Relaxed structures: Pb4SnSeTe4

Films of Pb4SnSeTe4 with (11-20) faces were cut to different thicknesses. Each has the bulk's composition, and bare surfaces. The in-plane lattice was held at the bulk's, and all atoms relaxed.

The (11-20) surface of Pb4SnSeTe4 (R3m), 4.5 Å film, relaxed in PBEsol (VASP):
20
Lattice="18.4948 -0.0014 0 -1.0869 7.6914 0 0 0 15.2681" pbc="T T F"
Te 12.497 3.071 6.345
Te 15.869 6.202 6.362
Te 8.023 7.633 6.423
Te 1.852 1.602 6.48
Sn 2.857 6.89 6.74
Pb 6.93 2.326 6.756
Se 4.826 4.57 6.782
Pb 14.722 0.787 6.944
Pb -0.422 3.876 6.88
Pb 10.283 5.366 6.925
Pb 10.827 1.521 8.344
Pb 14.179 4.633 8.324
Pb 0.121 0.03 8.388
Se 5.369 0.725 8.486
Sn 3.401 3.044 8.528
Pb 6.387 6.172 8.512
Te 8.567 3.787 8.845
Te 1.308 5.448 8.788
Te 16.413 2.356 8.906
Te 11.953 6.916 8.923

The (11-20) surface of Pb4SnSeTe4 (R3m), 6.8 Å film, relaxed in PBEsol (VASP):
30
Lattice="18.4948 -0.0014 0 -1.0869 7.6914 0 0 0 17.5362" pbc="T T F"
Te 9.045 0.131 6.488
Te 12.383 3.154 6.544
Te 15.745 6.24 6.544
Pb 14.912 0.667 6.649
Te 1.724 1.662 6.578
Pb -0.269 3.708 6.578
Pb 6.974 2.085 6.704
Pb 10.437 5.244 6.67
Sn 3.09 6.713 6.731
Se 4.733 4.754 6.783
Pb 0.072 0.049 8.768
Se 5.307 0.762 8.768
Pb 10.767 1.583 8.768
Te 16.381 2.433 8.768
Sn 3.309 3.129 8.768
Te 8.529 3.883 8.768
Pb 14.121 4.663 8.768
Te 1.18 5.421 8.768
Pb 6.437 6.227 8.768
Te 11.922 7.032 8.768
Pb 6.974 2.085 10.832
Se 4.733 4.754 10.753
Sn 3.09 6.713 10.805
Pb 14.912 0.667 10.887
Pb 10.437 5.244 10.866
Te 9.045 0.131 11.048
Te 1.724 1.662 10.958
Te 12.383 3.154 10.992
Pb -0.269 3.708 10.958
Te 15.745 6.24 10.992

The (11-20) surface of Pb4SnSeTe4 (R3m), 9.1 Å film, relaxed in PBEsol (VASP):
40
Lattice="18.4948 -0.0014 0 -1.0869 7.6914 0 0 0 19.8043" pbc="T T F"
Te 12.489 3.08 6.319
Te 15.841 6.179 6.318
Te 7.99 7.663 6.389
Te 1.875 1.599 6.456
Se 4.812 4.611 6.702
Pb 14.727 0.76 6.828
Pb 6.891 2.29 6.809
Pb -0.422 3.825 6.775
Pb 10.315 5.397 6.782
Sn 2.93 6.902 6.871
Pb 0.117 0.006 8.382
Pb 10.825 1.524 8.362
Pb 14.18 4.621 8.353
Sn 3.412 3.085 8.508
Pb 6.394 6.168 8.523
Se 5.387 0.759 8.708
Te 16.392 2.327 8.836
Te 8.628 3.861 8.778
Te 1.229 5.376 8.791
Te 11.949 6.922 8.85
Te 9.172 0.015 11.026
Te 1.773 1.53 11.014
Te 12.493 3.077 10.955
Te 15.849 6.172 10.968
Se 4.843 4.605 11.096
Pb 6.938 2.323 11.281
Sn 2.868 6.93 11.296
Pb -0.427 3.852 11.423
Pb 10.282 5.37 11.442
Pb 14.724 0.775 11.451
Sn 3.474 3.057 12.934
Pb 10.859 1.551 13.023
Pb 14.184 4.606 12.976
Pb 6.348 6.136 12.995
Pb -0.965 7.67 13.029
Se 5.355 0.765 13.102
Te 1.332 5.444 13.348
Te 8.533 3.818 13.415
Te 16.385 2.333 13.486
Te 11.945 6.926 13.485
